Relaxed structures: Cu6GaSn

Biaxial strain was applied to Cu6GaSn in the (001) plane. Positive strain is tensile. Indices refer to the conventional cell of the ordered crystal (Pmm2). The atoms and the rest of the lattice relaxed, so that the only stress is the imposed one.

Cu6GaSn (Pmm2), -1.6% biaxial strain in the (001) plane, relaxed in PBEsol (VASP):
{"group": "Pmm2", "cell": {"a": 4.172, "b": 5.254, "c": 4.663}, "sites": [["Cu", "1b", 0, 0.5, 0.3333], ["Cu", "1c", 0.5, 0, 0.6934], ["Cu", "2g", 0, 0.2611, 0.8358], ["Cu", "2h", 0.5, 0.2618, 0.1536], ["Ga", "1d", 0.5, 0.5, 0.6593], ["Sn", "1a", 0, 0, 0.3352]]}

Cu6GaSn (Pmm2), -0.8% biaxial strain in the (001) plane, relaxed in PBEsol (VASP):
{"group": "Pmm2", "cell": {"a": 4.206, "b": 5.297, "c": 4.618}, "sites": [["Cu", "1b", 0, 0.5, 0.3328], ["Cu", "1c", 0.5, 0, 0.6926], ["Cu", "2g", 0, 0.262, 0.8344], ["Cu", "2h", 0.5, 0.2623, 0.1559], ["Ga", "1d", 0.5, 0.5, 0.6615], ["Sn", "1a", 0, 0, 0.3325]]}

Cu6GaSn (Pmm2), +0.8% biaxial strain in the (001) plane, relaxed in PBEsol (VASP):
{"group": "Pmm2", "cell": {"a": 4.274, "b": 5.382, "c": 4.538}, "sites": [["Cu", "1b", 0, 0.5, 0.3307], ["Cu", "1c", 0.5, 0, 0.692], ["Cu", "2g", 0, 0.2639, 0.8318], ["Cu", "2h", 0.5, 0.2633, 0.1601], ["Ga", "1d", 0.5, 0.5, 0.6654], ["Sn", "1a", 0, 0, 0.328]]}

Cu6GaSn (Pmm2), +1.6% biaxial strain in the (001) plane, relaxed in PBEsol (VASP):
{"group": "Pmm2", "cell": {"a": 4.308, "b": 5.425, "c": 4.499}, "sites": [["Cu", "1b", 0, 0.5, 0.3292], ["Cu", "1c", 0.5, 0, 0.6921], ["Cu", "2g", 0, 0.2649, 0.8303], ["Cu", "2h", 0.5, 0.2638, 0.1625], ["Ga", "1d", 0.5, 0.5, 0.6675], ["Sn", "1a", 0, 0, 0.3258]]}

Cu6GaSn (Pmm2), +1.6% biaxial strain in the (001) plane, other dimensions held, relaxed in PBEsol (VASP):
{"group": "Pmm2", "cell": {"a": 4.308, "b": 5.425, "c": 4.577}, "sites": [["Cu", "1b", 0, 0.5, 0.3307], ["Cu", "1c", 0.5, 0, 0.693], ["Cu", "2g", 0, 0.2644, 0.8321], ["Cu", "2h", 0.5, 0.2639, 0.1594], ["Ga", "1d", 0.5, 0.5, 0.665], ["Sn", "1a", 0, 0, 0.3282]]}
